Orthorhombic Sr4VCr6O16 from first principles

The starting structure is that of Sr4Al6MoO16 (I-4m2), with Al replaced by Cr, and Mo replaced by V.

Method
VASP relaxed the atoms and the lattice in PBE+U, with PBE PAW potentials (O, V_pv, Cr_pv, Sr_sv), a 520 eV cutoff, Gaussian smearing of 0.05 eV, U = 3.25 eV on V d, U = 3.7 eV on Cr d and 3×3×3 k-points along the computed cell's own vectors. r2SCAN was run once at that geometry, with no U, from the same starting spins. Its potential for Cr has the 3p shell in the core. The spins are collinear and spin–orbit coupling is left out, so no moment has an orbital part. An atom's moment is the part within a sphere round it, so the atoms' moments needn't add up to the cell's. In a test, such moments on V to Ni lay typically 0.2 to 0.4 μB from measured ordered moments. In a test, a search of spin orders like the one below ended with antiparallel spins for three in four known antiferromagnets, and with parallel ones for seven in eight ferromagnets.

Computing times, on virtual CPUs of a shared server
Method | k-points | Work | Runs | Total CPU time
PBE+U (VASP) | 3×3×3 | 1 cell of 27 atoms, relaxed | 18 | 14 h
r2SCAN (VASP) | 3×3×3 | 1 cell of 27 atoms, fixed geometry | 1 | 85 min
A total includes any relaxation, mostly from another method's geometry, and further runs for band edges, spin states, other properties or references, whose cells and meshes can differ.

A machine-learned potential finds that the relaxed structure, once disturbed, distorts and gains about 21 meV per atom or more. The PBE+U formation energy is against the pure elements, each relaxed by the same method but with no U on V or Cr. It includes the fitted corrections of Wang et al. (2021) that the Materials Project uses: −0.687 eV for each O, −1.700 eV for each V and −1.999 eV for each Cr. In a test on known compounds, such values lay typically 0.05 eV per atom from measured enthalpies, and over 0.18 in one case of ten. It doesn't show whether the crystal is stable against other compounds.

Results
Net spin moment of the 27-atom cell: PBE+U gives 1.00 μB, r2SCAN gives 1.00 μB
Formation energy: PBE+U gives −2.395 eV/atom
Volume: PBE+U gives 17.44 Å³ per atom

In PBE+U the state given has antiparallel spins that don't cancel, and a gap at the computed k-points. Its spins started with sizes of 4 μB on Cr. The crystal was first relaxed from a start with parallel spins, and two other patterns of signs were then tried at that geometry. The lower lay 21 meV per atom of Cr below the first state, so it was relaxed in its turn and is the one given. The first had parallel spins, with a net moment of 17.00 μB for this cell. An order that wasn't tried may lie lower. The relaxation kept the symmetry of the atoms and their starting spins. Any distortions of under 0.02 Å were then averaged out. The crystal started in the space group I-4m2 and ended in Imm2. That change may belong to this one state at 0 K, and need not be seen in a sample.

Structure
The crystal is orthorhombic (Imm2). Its 27-atom cell in POSCAR format:
Sr4VCr6O16
1.0
-4.8464 4.6498 5.2239
4.8464 -4.6498 5.2239
4.8464 4.6498 -5.2239
O V Cr Sr
16 1 6 4
Direct
0.6859 0.0091 0.3232
0.3208 0.6578 0.663
0.6746 0.3247 0.998
0.337 0.9936 0.6566
0.0088 0.3062 0.7026
0.6746 0.6766 0.3499
0.6859 0.3627 0.6768
0.9947 0.6578 0.337
0.3267 0.6766 0.002
0.337 0.6804 0.3434
0.6036 0.3062 0.2974
0.3267 0.3247 0.6501
0.1245 0.9748 0.8503
0.085 0.9307 0.1543
0.1245 0.2741 0.1497
0.7764 0.9307 0.8457
0.0213 0.0213 0
0.5091 0.2383 0.7292
0.757 0.257 0.5
0.2313 0.4832 0.7481
0.2465 0.7465 0.5
0.5091 0.7798 0.2708
0.735 0.4832 0.2519
0.4469 0.9878 0.9828
0.005 0.9878 0.5408
0.005 0.4642 0.0172
0.4469 0.4642 0.4592

Spin moments in μB, in the same order of atoms:
PBE+U: −0.04 −0.01 0.01 0.00 0.02 0.01 −0.04 −0.01 0.01 0.00 0.02 0.01 0.00 0.00 0.00 0.00 0.00 2.78 2.88 −2.80 −1.92 2.78 −2.80 0.00 0.00 0.00 0.00
r2SCAN: −0.01 −0.03 0.01 −0.01 0.02 0.01 −0.01 −0.03 0.01 −0.01 0.02 0.01 0.00 0.00 0.00 0.00 0.00 2.62 2.80 −2.66 −1.78 2.62 −2.66 0.00 0.00 0.00 0.00